NbGeTe4 (Cmc21)

The starting structure is a calculated one from the Alexandria database (agm002152580).

How was it computed?
Our DFT code relaxed the cell in r2SCAN+D3(BJ), with our DFT code's soft PAW datasets, plane waves to 500 eV, Gaussian smearing of 0.1 eV. That geometry also served for the hybrid HSE06+D3(BJ) (our DFT code) and the hybrid HSE12s (our DFT code). A copy was also relaxed with rVV10 (our DFT code).

Computing times, on virtual CPUs of a shared AMD EPYC server
Method | k-points | One run
r2SCAN+D3(BJ) (our DFT code) | 7×7×3 | 2.3 min on 1 CPU
r2SCAN+D3(BJ) (GPAW) | 7×7×3 | not given
rVV10 (our DFT code) | 7×7×3 | 1.8 min on 1 CPU
r2SCAN (our DFT code) | 7×7×3 | 61 s on 2 CPUs
r2SCAN-L (VASP) | 7×7×3 | not given
HSE06+D3(BJ) (our DFT code) | 7×7×3 | 63 s on 12 CPUs
HSE12s (our DFT code) | 7×7×3 | 70 s on 12 CPUs
PBEsol+DMFT (w2dynamics) | 10×10×4 | not given
One run is the wall time to compute the 12-atom cell from scratch, at fixed geometry with those k-points, plus any analysis of its bands, orbitals and charges, which differs between methods. DMFT's k-points and times are for primitive cells, which can have fewer atoms, and one run covers its bands and all the iterations of its loop.

HSE06+D3(BJ) tends to make a metal's bands too wide and its moments too large, so a GGA is often nearer to measurement. HSE12s tends to make a metal's bands too wide and its moments too large, so a GGA is often nearer to measurement. HSE12s is a refit of the screened hybrid HSE06, with more exact exchange of half the range. The density of states is a broadened average over interpolated bands, and can be 20% or more from the value at the Fermi level itself.

What does the calculation predict?
Formation energy (eV/atom): r2SCAN+D3(BJ) gives −0.273, rVV10 gives −0.188
Volume per atom (Å³): r2SCAN+D3(BJ) gives 27.94, rVV10 gives 29.33
Density of states within 0.4 eV of E_F (states/eV per atom): r2SCAN+D3(BJ) gives 0.41, HSE06+D3(BJ) gives 0.35, rVV10 gives 0.47, HSE12s gives 0.36
Highest phonon at Γ (cm⁻¹): rVV10 gives 224

It has no band gap in r2SCAN+D3(BJ), and the states at the Fermi level are mainly Te p and Nb d. It has none in HSE06+D3(BJ) or HSE12s either. Dynamical mean-field theory (PBEsol+DMFT in w2dynamics; U = 3 eV and J = 0.48 eV on Nb d; a static U of 2 eV on Te p) describes the paramagnet at 600 K. Such results depend on U and J, and some true Mott insulators stay metals. The paramagnet is a Fermi liquid. It has a mass enhancement of 1.1 and no large unscreened d moment.

What is known of its stability?
At 0 K, rVV10 finds it unstable, with imaginary vibration at the zone centre (down to 26i cm⁻¹).

Where are the atoms?
{"space_group": "Cmc21 (No. 36)", "abc_angstrom": [3.834, 16.085, 10.873], "angles": [90, 90, 90], "sites": [["Ge", "4a", 0, 0.2322, 0.9967], ["Nb", "4a", 0, 0.6496, 0.3125], ["Te", "4a", 0, 0.0226, 0.2622], ["Te", "4a", 0, 0.1111, 0.5], ["Te", "4a", 0, 0.275, 0.2353], ["Te", "4a", 0, 0.6197, 0.0389]]}